Relaxed structures: Ti4Ni2O

In Ti4Ni2O, one Ni atom in 8 was replaced by Mn or Fe. All runs used one cell of 28 atoms, in which the atoms and the lattice relaxed.

Ti4Ni2O (Fd-3m), spin-polarized, relaxed in r2SCAN+rVV10:
{"group": "Fd-3m", "origin": 2, "cell": {"a": 11.249}, "sites": [["Ni", "32e", 0.0425, 0.0425, 0.2075], ["O", "16d", 0, 0, 0.5], ["Ti", "16c", 0, 0, 0], ["Ti", "48f", 0.0582, 0.375, 0.875]]}

Mn substituting for Ni in Ti4Ni2O (Fd-3m), 1 in 8, spin-polarized, relaxed in r2SCAN:
{"group": "R3m", "cell": {"a": 7.975, "c": 19.575}, "sites": [["Mn", "3a", 0, 0, 0.1646], ["Ni", "3a", 0, 0, 0.5849], ["Ni", "9b", 0.1001, 0.55, 0.1366], ["Ni", "9b", 0.2209, 0.1104, 0.2772], ["O", "3a", 0, 0, 0.8751], ["O", "9b", 0.0001, 0.5, 0.3744], ["Ti", "3a", 0, 0, 0.3751], ["Ti", "9b", 0.0842, 0.5421, 0.4782], ["Ti", "9b", 0.0898, 0.5449, 0.7289], ["Ti", "9b", 0.1706, 0.3413, 0.2098], ["Ti", "9b", 0.2123, 0.4245, 0.3555], ["Ti", "9b", 0.2123, 0.4247, 0.6061]]}

Mn substituting for Ni in Ti4Ni2O (Fd-3m), 1 in 8, spin-polarized, relaxed in PBEsol:
{"group": "R3m", "cell": {"a": 7.908, "c": 19.367}, "sites": [["Mn", "3a", 0, 0, 0.8388], ["Ni", "3a", 0, 0, 0.4146], ["Ni", "9b", 0.1071, 0.5535, 0.3893], ["Ni", "9b", 0.2165, 0.4329, 0.1965], ["O", "3a", 0, 0, 0.1256], ["O", "9b", 0.1667, 0.3335, 0.9587], ["Ti", "3a", 0, 0, 0.6247], ["Ti", "9b", 0.0022, 0.5011, 0.1245], ["Ti", "9b", 0.09, 0.545, 0.9774], ["Ti", "9b", 0.0902, 0.5451, 0.7275], ["Ti", "9b", 0.2086, 0.4171, 0.8548], ["Ti", "9b", 0.2124, 0.4249, 0.6035]]}

Mn substituting for Ni in Ti4Ni2O (Fd-3m), 1 in 8, spin-polarized, relaxed in r2SCAN+rVV10:
{"group": "R3m", "cell": {"a": 7.954, "c": 19.521}, "sites": [["Mn", "3a", 0, 0, 0.1647], ["Ni", "3a", 0, 0, 0.5848], ["Ni", "9b", 0.1004, 0.5502, 0.1368], ["Ni", "9b", 0.2212, 0.1106, 0.2773], ["O", "3a", 0, 0, 0.875], ["O", "9b", 0.0001, 0.5, 0.3744], ["Ti", "3a", 0, 0, 0.3752], ["Ti", "9b", 0.084, 0.542, 0.4782], ["Ti", "9b", 0.0897, 0.5448, 0.729], ["Ti", "9b", 0.1705, 0.3411, 0.2097], ["Ti", "9b", 0.2121, 0.4242, 0.3554], ["Ti", "9b", 0.2122, 0.4244, 0.606]]}

Mn substituting for Ni in Ti4Ni2O (Fd-3m), 1 in 8, spin-polarized, relaxed in HSE06 (doubtful):
{"group": "R3m", "cell": {"a": 7.979, "c": 19.577}, "sites": [["Mn", "3a", 0, 0, 0.1651], ["Ni", "3a", 0, 0, 0.5815], ["Ni", "9b", 0.1051, 0.5525, 0.1395], ["Ni", "9b", 0.2204, 0.1102, 0.2774], ["O", "3a", 0, 0, 0.8744], ["O", "9b", 0.1669, 0.3338, 0.7073], ["Ti", "3a", 0, 0, 0.3756], ["Ti", "9b", 0.0877, 0.5438, 0.4764], ["Ti", "9b", 0.0889, 0.5445, 0.7289], ["Ti", "9b", 0.171, 0.342, 0.2104], ["Ti", "9b", 0.2119, 0.4238, 0.3552], ["Ti", "9b", 0.2141, 0.4282, 0.6061]]}

Fe substituting for Ni in Ti4Ni2O (Fd-3m), 1 in 8, spin-polarized, relaxed in r2SCAN:
{"group": "R3m", "cell": {"a": 7.981, "c": 19.504}, "sites": [["Fe", "3a", 0, 0, 0.8383], ["Ni", "3a", 0, 0, 0.4179], ["Ni", "9b", 0.1094, 0.2188, 0.7223], ["Ni", "9b", 0.2219, 0.4438, 0.1939], ["O", "3a", 0, 0, 0.1252], ["O", "9b", 0.0001, 0.5, 0.6255], ["Ti", "3a", 0, 0, 0.6239], ["Ti", "9b", 0.0009, 0.5004, 0.1243], ["Ti", "9b", 0.09, 0.545, 0.7277], ["Ti", "9b", 0.0901, 0.5451, 0.9772], ["Ti", "9b", 0.2104, 0.4208, 0.8558], ["Ti", "9b", 0.2114, 0.4227, 0.6048]]}

Fe substituting for Ni in Ti4Ni2O (Fd-3m), 1 in 8, spin-polarized, relaxed in PBEsol:
{"group": "R3m", "cell": {"a": 7.902, "c": 19.364}, "sites": [["Fe", "3a", 0, 0, 0.1564], ["Ni", "3a", 0, 0, 0.584], ["Ni", "9b", 0.1013, 0.5506, 0.138], ["Ni", "9b", 0.2181, 0.4361, 0.9459], ["O", "3a", 0, 0, 0.8747], ["O", "9b", 0.0004, 0.5002, 0.3747], ["Ti", "3a", 0, 0, 0.3758], ["Ti", "9b", 0.0044, 0.5022, 0.8752], ["Ti", "9b", 0.0869, 0.5434, 0.4782], ["Ti", "9b", 0.0912, 0.5456, 0.7295], ["Ti", "9b", 0.2115, 0.423, 0.6057], ["Ti", "9b", 0.212, 0.424, 0.3558]]}

Fe substituting for Ni in Ti4Ni2O (Fd-3m), 1 in 8, spin-polarized, relaxed in r2SCAN+rVV10:
{"group": "R3m", "cell": {"a": 7.958, "c": 19.455}, "sites": [["Fe", "3a", 0, 0, 0.8382], ["Ni", "3a", 0, 0, 0.4177], ["Ni", "9b", 0.1096, 0.2192, 0.7224], ["Ni", "9b", 0.2217, 0.4434, 0.194], ["O", "3a", 0, 0, 0.1252], ["O", "9b", 0.0001, 0.5, 0.6255], ["Ti", "3a", 0, 0, 0.624], ["Ti", "9b", 0.0011, 0.5005, 0.1242], ["Ti", "9b", 0.0898, 0.5449, 0.9773], ["Ti", "9b", 0.0899, 0.5449, 0.7277], ["Ti", "9b", 0.2102, 0.4205, 0.8558], ["Ti", "9b", 0.2112, 0.4225, 0.6048]]}

Fe substituting for Ni in Ti4Ni2O (Fd-3m), 1 in 8, spin-polarized, relaxed in HSE06:
{"group": "R3m", "cell": {"a": 7.982, "c": 19.471}, "sites": [["Fe", "3a", 0, 0, 0.8376], ["Ni", "3a", 0, 0, 0.4175], ["Ni", "9b", 0.1088, 0.2177, 0.7222], ["Ni", "9b", 0.2205, 0.441, 0.1943], ["O", "3a", 0, 0, 0.1256], ["O", "9b", 0.1669, 0.3337, 0.9591], ["Ti", "3a", 0, 0, 0.6238], ["Ti", "9b", 0.0039, 0.502, 0.1236], ["Ti", "9b", 0.0902, 0.5451, 0.7283], ["Ti", "9b", 0.0913, 0.5456, 0.976], ["Ti", "9b", 0.2105, 0.421, 0.8559], ["Ti", "9b", 0.2116, 0.4232, 0.6057]]}
